Relaxed structures: SrMg2InGe

Hydrostatic pressure was applied to SrMg2InGe. The atoms and the lattice relaxed at each pressure.

SrMg2InGe (I4mm), relaxed in PBEsol (VASP):
{"group": "I4mm", "cell": {"a": 4.533, "c": 12.166}, "sites": [["Ge", "2a", 0, 0, 0.3936], ["In", "2a", 0, 0, 0.6137], ["Mg", "4b", 0, 0.5, 0.2627], ["Sr", "2a", 0, 0, 0.9988]]}

SrMg2InGe (I4mm), at 1.5 GPa, relaxed in r2SCAN (VASP):
{"group": "I4mm", "cell": {"a": 4.524, "c": 12.038}, "sites": [["Ge", "2a", 0, 0, 0.3923], ["In", "2a", 0, 0, 0.6144], ["Mg", "4b", 0, 0.5, 0.2628], ["Sr", "2a", 0, 0, 0.9993]]}

SrMg2InGe (I4mm), at 1.5 GPa, relaxed in PBEsol (VASP):
{"group": "I4mm", "cell": {"a": 4.483, "c": 12.049}, "sites": [["Ge", "2a", 0, 0, 0.3937], ["In", "2a", 0, 0, 0.6138], ["Mg", "4b", 0, 0.5, 0.2627], ["Sr", "2a", 0, 0, 0.9985]]}

SrMg2InGe (I4mm), at 3 GPa, relaxed in r2SCAN (VASP):
{"group": "I4mm", "cell": {"a": 4.48, "c": 11.946}, "sites": [["Ge", "2a", 0, 0, 0.3925], ["In", "2a", 0, 0, 0.6144], ["Mg", "4b", 0, 0.5, 0.2628], ["Sr", "2a", 0, 0, 0.999]]}

SrMg2InGe (I4mm), at 3 GPa, relaxed in PBEsol (VASP):
{"group": "I4mm", "cell": {"a": 4.439, "c": 11.944}, "sites": [["Ge", "2a", 0, 0, 0.3939], ["In", "2a", 0, 0, 0.6138], ["Mg", "4b", 0, 0.5, 0.2627], ["Sr", "2a", 0, 0, 0.9983]]}

SrMg2InGe (I4mm), at 4.5 GPa, relaxed in r2SCAN (VASP):
{"group": "I4mm", "cell": {"a": 4.44, "c": 11.864}, "sites": [["Ge", "2a", 0, 0, 0.3927], ["In", "2a", 0, 0, 0.6144], ["Mg", "4b", 0, 0.5, 0.2628], ["Sr", "2a", 0, 0, 0.9988]]}

SrMg2InGe (I4mm), at 4.5 GPa, relaxed in PBEsol (VASP):
{"group": "I4mm", "cell": {"a": 4.399, "c": 11.858}, "sites": [["Ge", "2a", 0, 0, 0.394], ["In", "2a", 0, 0, 0.6139], ["Mg", "4b", 0, 0.5, 0.2628], ["Sr", "2a", 0, 0, 0.9981]]}
